Relaxed structures: KZnF3

In KZnF3, every Zn atom was replaced by Mg, Ca or Cd. Each began in the structure of KZnF3, and the atoms and the lattice relaxed within its symmetry.

KZnF3 (Pm-3m), relaxed in PBEsol+D3(BJ) (Quantum ESPRESSO):
{"group": "Pm-3m", "cell": {"a": 4.023}, "sites": [["F", "3c", 0, 0.5, 0.5], ["K", "1a", 0, 0, 0], ["Zn", "1b", 0.5, 0.5, 0.5]]}

KZnF3 (Pm-3m), relaxed in r2SCAN+D4 (VASP):
{"group": "Pm-3m", "cell": {"a": 4.042}, "sites": [["F", "3c", 0, 0.5, 0.5], ["K", "1a", 0, 0, 0], ["Zn", "1b", 0.5, 0.5, 0.5]]}

KZnF3 (Pm-3m), relaxed in RPBE (SIESTA):
{"group": "Pm-3m", "cell": {"a": 4.211}, "sites": [["F", "3c", 0, 0.5, 0.5], ["K", "1a", 0, 0, 0], ["Zn", "1b", 0.5, 0.5, 0.5]]}

KMgF3 (Pm-3m), relaxed in r2SCAN+D4 (VASP):
{"group": "Pm-3m", "cell": {"a": 3.963}, "sites": [["F", "3c", 0, 0.5, 0.5], ["K", "1a", 0, 0, 0], ["Mg", "1b", 0.5, 0.5, 0.5]]}

KMgF3 (Pm-3m), relaxed in RPBE (SIESTA):
{"group": "Pm-3m", "cell": {"a": 4.145}, "sites": [["F", "3c", 0, 0.5, 0.5], ["K", "1a", 0, 0, 0], ["Mg", "1b", 0.5, 0.5, 0.5]]}

KCaF3 (Pm-3m), unstable to distortion according to a learned potential, relaxed in PBE (VASP):
{"group": "Pm-3m", "cell": {"a": 4.481}, "sites": [["Ca", "1b", 0.5, 0.5, 0.5], ["F", "3c", 0, 0.5, 0.5], ["K", "1a", 0, 0, 0]]}

KCaF3 (Pm-3m), unstable to distortion according to a learned potential, relaxed in PBEsol+D3(BJ) (Quantum ESPRESSO):
{"group": "Pm-3m", "cell": {"a": 4.369}, "sites": [["Ca", "1b", 0.5, 0.5, 0.5], ["F", "3c", 0, 0.5, 0.5], ["K", "1a", 0, 0, 0]]}

KCaF3 (Pm-3m), unstable to distortion according to a learned potential, relaxed in r2SCAN+D4 (VASP):
{"group": "Pm-3m", "cell": {"a": 4.42}, "sites": [["Ca", "1b", 0.5, 0.5, 0.5], ["F", "3c", 0, 0.5, 0.5], ["K", "1a", 0, 0, 0]]}

KCaF3 (Pm-3m), unstable to distortion according to a learned potential, relaxed in RPBE (SIESTA):
{"group": "Pm-3m", "cell": {"a": 4.551}, "sites": [["Ca", "1b", 0.5, 0.5, 0.5], ["F", "3c", 0, 0.5, 0.5], ["K", "1a", 0, 0, 0]]}

KCdF3 (Pm-3m), unstable to distortion according to a learned potential, relaxed in r2SCAN+D4 (VASP):
{"group": "Pm-3m", "cell": {"a": 4.391}, "sites": [["Cd", "1b", 0.5, 0.5, 0.5], ["F", "3c", 0, 0.5, 0.5], ["K", "1a", 0, 0, 0]]}

KCdF3 (Pm-3m), unstable to distortion according to a learned potential, relaxed in RPBE (SIESTA):
{"group": "Pm-3m", "cell": {"a": 4.534}, "sites": [["Cd", "1b", 0.5, 0.5, 0.5], ["F", "3c", 0, 0.5, 0.5], ["K", "1a", 0, 0, 0]]}

KCdF3 (Pm-3m), held on the lattice of KZnF3, relaxed in PBE (VASP):
{"group": "Pm-3m", "cell": {"a": 4.132}, "sites": [["Cd", "1b", 0.5, 0.5, 0.5], ["F", "3c", 0, 0.5, 0.5], ["K", "1a", 0, 0, 0]]}

KCdF3 (Pm-3m), held on the lattice of KZnF3, relaxed in PBEsol+D3(BJ) (Quantum ESPRESSO):
{"group": "Pm-3m", "cell": {"a": 4.023}, "sites": [["Cd", "1b", 0.5, 0.5, 0.5], ["F", "3c", 0, 0.5, 0.5], ["K", "1a", 0, 0, 0]]}

KCdF3 (Pm-3m), held on the lattice of KZnF3, relaxed in r2SCAN+D4 (VASP):
{"group": "Pm-3m", "cell": {"a": 4.042}, "sites": [["Cd", "1b", 0.5, 0.5, 0.5], ["F", "3c", 0, 0.5, 0.5], ["K", "1a", 0, 0, 0]]}

KCdF3 (Pm-3m), held on the lattice of KZnF3, relaxed in RPBE (SIESTA):
{"group": "Pm-3m", "cell": {"a": 4.211}, "sites": [["Cd", "1b", 0.5, 0.5, 0.5], ["F", "3c", 0, 0.5, 0.5], ["K", "1a", 0, 0, 0]]}
